Relaxed structures: SrMg2InGe

In SrMg2InGe, one Mg atom in 10 was replaced by Ca, Au or Pb. All runs used one cell of 25 atoms, in which the atoms and the lattice relaxed.

SrMg2InGe (I4mm), relaxed in HSE06:
{"group": "I4mm", "cell": {"a": 4.577, "c": 12.253}, "sites": [["Ge", "2a", 0, 0, 0.3928], ["In", "2a", 0, 0, 0.6136], ["Mg", "4b", 0, 0.5, 0.2631], ["Sr", "2a", 0, 0, 0.9988]]}

Ca substituting for Mg in SrMg2InGe (I4mm), 1 in 10, relaxed in r2SCAN:
25
Lattice="-6.9325 2.2974 6.1667 6.9325 -2.2974 6.1667 2.3134 6.9 6.1667" pbc="T T T"
Sr 0 0 0.031
Mg 2.285 -0.021 2.947
Mg -0.009 2.301 2.923
In 0 0 4.763
Sr -2.292 2.279 6.121
Sr 2.323 2.298 6.2
Ge 0.098 4.598 7.443
Ge 0 0 7.479
Ge 4.602 -0.015 7.536
Ge 4.644 4.618 7.536
Mg 2.299 -0.033 9.085
Mg 0.034 2.263 9.074
Mg 4.623 2.301 9.093
Ca -2.31 4.599 9.061
Mg 2.322 4.599 9.09
Mg 0.028 6.921 9.114
In 2.302 2.28 10.907
In 6.943 2.323 10.907
In -2.293 2.258 10.998
In -2.326 6.94 10.998
Sr 4.605 4.621 12.288
Sr -0.01 4.602 12.366
Ge 2.216 2.302 13.61
Mg 2.28 4.637 15.241
Mg 0.015 6.933 15.251

Ca substituting for Mg in SrMg2InGe (I4mm), 1 in 10, relaxed in PBEsol:
25
Lattice="-6.8644 2.2759 6.1549 6.8644 -2.2759 6.1549 2.2899 6.8329 6.1549" pbc="T T T"
Sr 0 0 0.044
Mg 2.268 -0.017 2.945
Mg -0.005 2.28 2.92
In 0 0 4.758
Sr -2.269 2.263 6.119
Sr 2.301 2.274 6.195
Ge 0 0 7.447
Ge 0.084 4.554 7.415
Ge 4.56 -0.017 7.505
Ge 4.594 4.574 7.505
Mg 2.275 -0.032 9.063
Mg 0.027 2.244 9.056
Mg 4.577 2.279 9.076
Ca -2.287 4.554 9.053
Mg 2.295 4.553 9.075
Mg 0.022 6.85 9.1
In 2.276 2.253 10.889
In 6.879 2.304 10.889
In -2.27 2.234 10.979
In -2.305 6.874 10.979
Sr 4.559 4.57 12.274
Sr -0.011 4.559 12.35
Ge 2.206 2.279 13.57
Mg 2.263 4.589 15.211
Mg 0.015 6.865 15.218

Ca substituting for Mg in SrMg2InGe (I4mm), 1 in 10, relaxed in HSE06:
25
Lattice="-6.9434 2.3028 6.1889 6.9434 -2.3028 6.1889 2.3172 6.9165 6.1889" pbc="T T T"
Sr 0 0 0.043
Mg -0.011 2.305 2.932
Mg 2.292 -0.02 2.958
In 0 0 4.784
Sr -2.294 2.284 6.147
Sr 2.329 2.302 6.23
Ge 0 0 7.497
Ge 0.098 4.609 7.463
Ge 4.609 -0.016 7.556
Ge 4.652 4.63 7.556
Mg 2.3 -0.029 9.113
Mg 0.032 2.27 9.102
Mg 4.63 2.307 9.121
Ca -2.313 4.61 9.098
Mg 2.329 4.611 9.121
Mg 0.025 6.937 9.147
In -2.293 2.253 11.043
In 2.305 2.286 10.95
In 6.956 2.328 10.95
In -2.333 6.966 11.043
Sr 4.612 4.633 12.336
Sr -0.012 4.614 12.419
Ge 2.219 2.307 13.652
Mg 2.285 4.647 15.291
Mg 0.017 6.945 15.302

Au substituting for Mg in SrMg2InGe (I4mm), 1 in 10, relaxed in r2SCAN:
25
Lattice="-6.8133 2.2644 6.1011 6.8133 -2.2644 6.1011 2.2697 6.789 6.1011" pbc="T T T"
Sr 0 0 0.016
Mg 2.316 0.067 2.881
Mg -0.017 2.258 2.88
In 0 0 4.71
Sr 2.267 2.257 6.102
Sr -2.271 2.311 6.162
Ge 0 0 7.424
Ge 4.534 -0.007 7.41
Ge -4.543 4.53 7.4
Ge -0.001 4.524 7.4
Ge 4.549 4.532 7.41
Mg 2.262 0.011 8.992
Mg -0.056 2.33 8.985
Mg 4.541 2.262 9.002
Au -2.272 4.527 9.013
Mg 2.286 4.531 8.981
Mg -0.046 6.722 8.982
In -2.286 2.297 10.806
In 2.242 2.265 10.805
In 6.841 2.26 10.805
In -2.258 6.757 10.806
Sr 0.003 4.532 12.203
Sr 4.541 4.478 12.263
Mg 2.325 4.459 15.086
Mg 0.008 6.778 15.093

Au substituting for Mg in SrMg2InGe (I4mm), 1 in 10, relaxed in PBEsol:
25
Lattice="-6.7484 2.2416 6.0938 6.7484 -2.2416 6.0938 2.2482 6.721 6.0938" pbc="T T T"
Sr 0 0 0.022
Mg 2.295 0.064 2.88
Mg -0.013 2.233 2.875
In 0 0 4.71
Sr 2.237 2.234 6.117
Sr -2.253 2.275 6.156
Ge 0 0 7.404
Ge 4.492 -0.006 7.384
Ge -4.486 4.485 7.381
Ge -0.014 4.478 7.381
Ge 4.505 4.485 7.384
Mg 2.242 0.007 8.992
Mg 4.498 2.24 8.994
Mg -0.055 2.305 8.98
Au -2.25 4.481 8.953
Mg 2.262 4.488 8.969
Mg -0.046 6.657 8.974
In 2.224 2.248 10.8
In 6.772 2.232 10.8
In -2.262 2.298 10.794
In -2.238 6.664 10.794
Sr 0.011 4.487 12.211
Sr 4.502 4.446 12.25
Mg 2.303 4.416 15.074
Mg 0.006 6.714 15.086

Au substituting for Mg in SrMg2InGe (I4mm), 1 in 10, relaxed in HSE06:
25
Lattice="-6.8251 2.2683 6.1181 6.8251 -2.2683 6.1181 2.2737 6.801 6.1181" pbc="T T T"
Sr 0 0 0.022
Mg 2.315 0.063 2.883
Mg -0.013 2.264 2.887
In 0 0 4.729
Sr 2.262 2.263 6.135
Sr -2.276 2.311 6.181
Ge 0 0 7.439
Ge 4.544 -0.005 7.422
Ge -4.547 4.539 7.418
Ge -0.004 4.531 7.418
Ge 4.555 4.538 7.422
Mg 2.268 0.005 9.018
Mg -0.052 2.33 9.009
Mg 4.549 2.266 9.026
Au -2.276 4.535 9.008
Mg 2.287 4.537 9.005
Mg -0.041 6.738 9.001
In -2.292 2.318 10.839
In 2.247 2.265 10.843
In 6.852 2.268 10.843
In -2.259 6.751 10.839
Sr 0.011 4.538 12.253
Sr 4.55 4.49 12.299
Mg 2.326 4.471 15.127
Mg 0.006 6.796 15.136

Pb substituting for Mg in SrMg2InGe (I4mm), 1 in 10, relaxed in r2SCAN:
25
Lattice="-6.9135 2.3012 6.1037 6.9135 -2.3012 6.1037 2.3094 6.9183 6.1037" pbc="T T T"
Sr 0 0 -0.001
Mg 2.285 -0.012 2.888
Mg -0.028 2.319 2.939
In 0 0 4.705
Sr -2.274 2.339 6.112
Sr 2.311 2.302 6.092
Ge 0 0 7.405
Ge 4.617 0.017 7.431
Ge 0.131 4.612 7.376
Ge 4.606 4.6 7.431
Mg 2.308 0.032 8.957
Mg 0.004 2.291 9.001
Mg 4.611 2.309 9.02
Mg 2.337 4.599 9.043
Mg 0.024 6.93 8.992
Pb -2.302 4.61 9.095
In -2.325 2.121 10.837
In 2.289 2.282 10.796
In 6.934 2.335 10.796
In -2.279 7.099 10.837
Sr -0.002 4.617 12.196
Sr 4.583 4.579 12.216
Ge 2.178 2.306 13.48
Mg 2.305 4.627 15.105
Mg 0.001 6.886 15.061

Pb substituting for Mg in SrMg2InGe (I4mm), 1 in 10, relaxed in PBEsol:
25
Lattice="-6.8361 2.2784 6.1211 6.8361 -2.2784 6.1211 2.2797 6.838 6.1211" pbc="T T T"
Sr 0 0 0.023
Mg 2.267 -0.008 2.899
Mg -0.022 2.295 2.945
In 0 0 4.727
Sr -2.25 2.321 6.141
Sr 2.294 2.278 6.118
Ge 0 0 7.407
Ge 4.571 0.008 7.442
Ge 0.119 4.56 7.379
Ge 4.545 4.552 7.442
Mg 2.283 0.031 8.971
Mg -0.004 2.269 9.018
Mg 4.558 2.28 9.045
Mg 0.013 6.846 9.02
Mg 2.301 4.543 9.066
Pb -2.278 4.558 9.124
In 2.251 2.249 10.833
In 6.865 2.31 10.833
In -2.296 2.088 10.883
In -2.261 7.028 10.883
Sr -0.014 4.56 12.239
Sr 4.53 4.517 12.262
Ge 2.16 2.278 13.5
Mg 2.283 4.569 15.139
Mg -0.003 6.807 15.092

Pb substituting for Mg in SrMg2InGe (I4mm), 1 in 10, relaxed in r2SCAN+SOC:
25
Lattice="-6.9158 2.2998 6.0975 6.9158 -2.2998 6.0975 2.3102 6.9141 6.0975" pbc="T T T"
Sr 0 0 -0.001
Mg 2.286 -0.011 2.886
Mg -0.027 2.318 2.936
In 0 0 4.697
Sr -2.272 2.343 6.11
Sr 2.31 2.302 6.081
Ge 0 0 7.396
Ge 4.619 0.017 7.42
Ge 0.127 4.607 7.368
Ge 4.607 4.598 7.42
Mg 2.31 0.034 8.945
Mg 0.003 2.29 8.994
Mg 4.613 2.307 9.01
Mg 2.337 4.596 9.033
Mg 0.024 6.925 8.984
Pb -2.303 4.607 9.105
In -2.328 2.114 10.824
In 2.289 2.278 10.784
In 6.937 2.336 10.784
In -2.278 7.1 10.824
Sr 0 4.612 12.179
Sr 4.582 4.571 12.208
Ge 2.183 2.307 13.466
Mg 0 6.88 15.042
Mg 2.307 4.624 15.092

Pb substituting for Mg in SrMg2InGe (I4mm), 1 in 10, relaxed in HSE06:
25
Lattice="-6.9126 2.3103 6.1165 6.9126 -2.3103 6.1165 2.311 6.9512 6.1165" pbc="T T T"
Sr 0 0 0.004
Mg 2.28 -0.018 2.884
Mg -0.021 2.336 2.954
In 0 0 4.716
Sr -2.266 2.346 6.127
Sr 2.307 2.314 6.109
Ge 0 0 7.414
Ge 4.625 0.021 7.432
Ge -4.711 4.629 7.399
Ge 0.11 4.632 7.399
Ge 4.599 4.62 7.432
Mg 2.313 0.032 8.972
Mg 0.004 2.293 9.022
Mg 4.612 2.32 9.034
Mg 0.031 6.969 9
Pb -2.301 4.631 9.117
Mg 2.332 4.616 9.071
In 2.292 2.282 10.828
In 6.931 2.359 10.828
In -2.334 2.129 10.856
In -2.268 7.133 10.856
Sr 0.004 4.637 12.225
Sr 4.577 4.605 12.244
Mg 2.307 4.659 15.138
Mg -0.002 6.919 15.088
